Relaxed structures: BaBiO3

In BaBiO3, one Bi atom in 8 (site 2 of 2) was replaced by Ge, Sb or Pb. All runs used one cell of 40 atoms, in which the atoms and the lattice relaxed.

BaBiO3 (R3), relaxed in r2SCAN:
{"group": "R3", "cell": {"a": 6.119, "c": 16.812}, "sites": [["Ba", "3a", 0, 0, 0.7393], ["Ba", "3a", 0, 0, 0.9989], ["Bi", "3a", 0, 0, 0.2161], ["Bi", "3a", 0, 0, 0.5252], ["O", "9b", 0.0025, 0.5888, 0.9481], ["O", "9b", 0.0112, 0.2784, 0.1374]]}

BaBiO3 (R3), relaxed in r2SCAN+rVV10:
{"group": "R3", "cell": {"a": 6.104, "c": 16.646}, "sites": [["Ba", "3a", 0, 0, 0.7393], ["Ba", "3a", 0, 0, 0.9981], ["Bi", "3a", 0, 0, 0.2167], ["Bi", "3a", 0, 0, 0.5242], ["O", "9b", 0.0022, 0.5876, 0.9489], ["O", "9b", 0.0116, 0.2783, 0.137]]}

Ge substituting for Bi (site 2 of 2) in BaBiO3 (R3), 1 in 8, spin-polarized, relaxed in r2SCAN:
{"group": "R3", "cell": {"a": 12.038, "c": 16.893}, "sites": [["Ba", "3a", 0, 0, 0.2533], ["Ba", "3a", 0, 0, 0.9958], ["Ba", "9b", 0.0126, 0.5223, 0.2646], ["Ba", "9b", 0.1637, 0.3417, 0.3525], ["Bi", "3a", 0, 0, 0.4674], ["Bi", "9b", 0.0248, 0.5102, 0.4777], ["Bi", "9b", 0.1569, 0.3377, 0.1161], ["Ge", "3a", 0, 0, 0.7913], ["O", "9b", 0.0027, 0.7028, 0.0637], ["O", "9b", 0.0113, 0.3748, 0.16], ["O", "9b", 0.0531, 0.1552, 0.726], ["O", "9b", 0.0789, 0.8523, 0.2095], ["O", "9b", 0.1249, 0.455, 0.7127], ["O", "9b", 0.1337, 0.1235, 0.8585], ["O", "9b", 0.1667, 0.0522, 0.376], ["O", "9b", 0.1752, 0.1257, 0.5322]]}

Ge substituting for Bi (site 2 of 2) in BaBiO3 (R3), 1 in 8, spin-polarized, relaxed in PBEsol:
{"group": "R3", "cell": {"a": 12.008, "c": 16.663}, "sites": [["Ba", "3a", 0, 0, 0.2543], ["Ba", "3a", 0, 0, 0.991], ["Ba", "9b", 0.0065, 0.5148, 0.263], ["Ba", "9b", 0.1673, 0.3496, 0.341], ["Bi", "3a", 0, 0, 0.4673], ["Bi", "9b", 0.0203, 0.5155, 0.4763], ["Bi", "9b", 0.1598, 0.3342, 0.1177], ["Ge", "3a", 0, 0, 0.785], ["O", "9b", 0.0063, 0.7026, 0.0552], ["O", "9b", 0.0175, 0.3407, 0.1896], ["O", "9b", 0.0418, 0.8228, 0.2058], ["O", "9b", 0.0511, 0.1553, 0.7209], ["O", "9b", 0.129, 0.4568, 0.7165], ["O", "9b", 0.1376, 0.1194, 0.8548], ["O", "9b", 0.1645, 0.0335, 0.381], ["O", "9b", 0.1767, 0.1365, 0.5309]]}

Ge substituting for Bi (site 2 of 2) in BaBiO3 (R3), 1 in 8, spin-polarized, relaxed in r2SCAN+rVV10:
{"group": "R3", "cell": {"a": 11.991, "c": 16.743}, "sites": [["Ba", "3a", 0, 0, 0.2517], ["Ba", "3a", 0, 0, 0.996], ["Ba", "9b", 0.0141, 0.524, 0.265], ["Ba", "9b", 0.1632, 0.3424, 0.3522], ["Bi", "3a", 0, 0, 0.4666], ["Bi", "9b", 0.0246, 0.5111, 0.479], ["Bi", "9b", 0.157, 0.3376, 0.1159], ["Ge", "3a", 0, 0, 0.7907], ["O", "9b", 0.002, 0.7021, 0.0637], ["O", "9b", 0.0114, 0.3746, 0.1604], ["O", "9b", 0.0539, 0.1555, 0.7257], ["O", "9b", 0.076, 0.8484, 0.21], ["O", "9b", 0.1256, 0.4551, 0.7126], ["O", "9b", 0.1348, 0.1227, 0.8586], ["O", "9b", 0.1674, 0.0538, 0.3743], ["O", "9b", 0.1746, 0.1231, 0.533]]}

Sb substituting for Bi (site 2 of 2) in BaBiO3 (R3), 1 in 8, relaxed in r2SCAN:
{"group": "R3", "cell": {"a": 12.15, "c": 16.766}, "sites": [["Ba", "3a", 0, 0, 0.2657], ["Ba", "3a", 0, 0, 0.9891], ["Ba", "9b", 0.0059, 0.4977, 0.2591], ["Ba", "9b", 0.1701, 0.8192, 0.342], ["Bi", "3a", 0, 0, 0.4779], ["Bi", "9b", 0.0009, 0.505, 0.4747], ["Bi", "9b", 0.0049, 0.4988, 0.7873], ["O", "9b", 0.0069, 0.7188, 0.0499], ["O", "9b", 0.0184, 0.8218, 0.1973], ["O", "9b", 0.0212, 0.3098, 0.2033], ["O", "9b", 0.0542, 0.158, 0.7095], ["O", "9b", 0.1351, 0.4586, 0.7232], ["O", "9b", 0.1482, 0.1093, 0.8454], ["O", "9b", 0.1707, 0.0288, 0.3925], ["O", "9b", 0.1752, 0.7056, 0.1984], ["Sb", "3a", 0, 0, 0.7752]]}

Sb substituting for Bi (site 2 of 2) in BaBiO3 (R3), 1 in 8, relaxed in PBEsol:
{"group": "R3", "cell": {"a": 12.125, "c": 16.628}, "sites": [["Ba", "3a", 0, 0, 0.2625], ["Ba", "3a", 0, 0, 0.9933], ["Ba", "9b", 0.0049, 0.5006, 0.2607], ["Ba", "9b", 0.169, 0.826, 0.338], ["Bi", "3a", 0, 0, 0.4755], ["Bi", "9b", 0.0028, 0.4982, 0.7853], ["Bi", "9b", 0.0037, 0.5061, 0.4752], ["O", "9b", 0.0037, 0.7117, 0.05], ["O", "9b", 0.0141, 0.3697, 0.8673], ["O", "9b", 0.0231, 0.8227, 0.1991], ["O", "9b", 0.0447, 0.158, 0.7143], ["O", "9b", 0.1337, 0.4603, 0.7203], ["O", "9b", 0.142, 0.1219, 0.853], ["O", "9b", 0.1696, 0.0326, 0.3869], ["O", "9b", 0.1764, 0.7035, 0.1982], ["Sb", "3a", 0, 0, 0.7797]]}

Sb substituting for Bi (site 2 of 2) in BaBiO3 (R3), 1 in 8, relaxed in r2SCAN+rVV10:
{"group": "R3", "cell": {"a": 12.11, "c": 16.614}, "sites": [["Ba", "3a", 0, 0, 0.2668], ["Ba", "3a", 0, 0, 0.9882], ["Ba", "9b", 0.0064, 0.4968, 0.2587], ["Ba", "9b", 0.1694, 0.8178, 0.3433], ["Bi", "3a", 0, 0, 0.4799], ["Bi", "9b", 0.0013, 0.505, 0.4757], ["Bi", "9b", 0.0059, 0.4993, 0.7873], ["O", "9b", 0.0074, 0.7211, 0.0486], ["O", "9b", 0.0167, 0.8207, 0.1979], ["O", "9b", 0.0203, 0.306, 0.205], ["O", "9b", 0.0564, 0.1582, 0.707], ["O", "9b", 0.1356, 0.458, 0.7232], ["O", "9b", 0.1501, 0.1058, 0.8433], ["O", "9b", 0.1704, 0.0277, 0.3935], ["O", "9b", 0.1749, 0.7064, 0.1991], ["Sb", "3a", 0, 0, 0.773]]}

Pb substituting for Bi (site 2 of 2) in BaBiO3 (R3), 1 in 8, spin-polarized, relaxed in r2SCAN:
{"group": "R3", "cell": {"a": 12.187, "c": 16.888}, "sites": [["Ba", "3a", 0, 0, 0.0109], ["Ba", "3a", 0, 0, 0.2627], ["Ba", "9b", 0.162, 0.3355, 0.331], ["Ba", "9b", 0.1689, 0.8197, 0.5917], ["Bi", "3a", 0, 0, 0.4769], ["Bi", "9b", 0.0026, 0.4941, 0.473], ["Bi", "9b", 0.165, 0.8291, 0.1154], ["O", "9b", 0.0001, 0.3595, 0.8581], ["O", "9b", 0.0002, 0.6997, 0.0515], ["O", "9b", 0.0057, 0.214, 0.0484], ["O", "9b", 0.0311, 0.835, 0.1919], ["O", "9b", 0.0419, 0.1732, 0.721], ["O", "9b", 0.042, 0.8877, 0.8741], ["O", "9b", 0.1641, 0.0395, 0.3863], ["O", "9b", 0.1676, 0.6974, 0.1968], ["Pb", "3a", 0, 0, 0.7877]]}

Pb substituting for Bi (site 2 of 2) in BaBiO3 (R3), 1 in 8, spin-polarized, relaxed in PBEsol:
{"group": "R3", "cell": {"a": 12.155, "c": 16.747}, "sites": [["Ba", "3a", 0, 0, 0.0039], ["Ba", "3a", 0, 0, 0.2614], ["Ba", "9b", 0.1637, 0.3344, 0.3318], ["Ba", "9b", 0.1685, 0.8255, 0.5924], ["Bi", "3a", 0, 0, 0.4759], ["Bi", "9b", 0.0025, 0.4973, 0.4733], ["Bi", "9b", 0.1648, 0.8303, 0.116], ["O", "9b", 0.0043, 0.2084, 0.0493], ["O", "9b", 0.0047, 0.3639, 0.8615], ["O", "9b", 0.0263, 0.8282, 0.1953], ["O", "9b", 0.0307, 0.8784, 0.8713], ["O", "9b", 0.0346, 0.6687, 0.7184], ["O", "9b", 0.0405, 0.174, 0.7185], ["O", "9b", 0.1655, 0.0389, 0.3848], ["O", "9b", 0.17, 0.6977, 0.1975], ["Pb", "3a", 0, 0, 0.7845]]}

Pb substituting for Bi (site 2 of 2) in BaBiO3 (R3), 1 in 8, spin-polarized, relaxed in r2SCAN+rVV10:
{"group": "R3", "cell": {"a": 12.081, "c": 16.846}, "sites": [["Ba", "3a", 0, 0, 0.0389], ["Ba", "3a", 0, 0, 0.2703], ["Ba", "9b", 0.1638, 0.3483, 0.3295], ["Ba", "9b", 0.1755, 0.8055, 0.5899], ["Bi", "3a", 0, 0, 0.4826], ["Bi", "9b", 0.0011, 0.489, 0.4738], ["Bi", "9b", 0.1672, 0.8289, 0.1127], ["O", "9b", 0.0002, 0.225, 0.0456], ["O", "9b", 0.011, 0.7032, 0.0435], ["O", "9b", 0.0258, 0.3347, 0.1914], ["O", "9b", 0.0349, 0.8587, 0.1759], ["O", "9b", 0.0508, 0.1715, 0.7224], ["O", "9b", 0.0693, 0.9134, 0.8825], ["O", "9b", 0.1554, 0.6952, 0.1968], ["O", "9b", 0.1558, 0.0258, 0.3928], ["Pb", "3a", 0, 0, 0.7943]]}
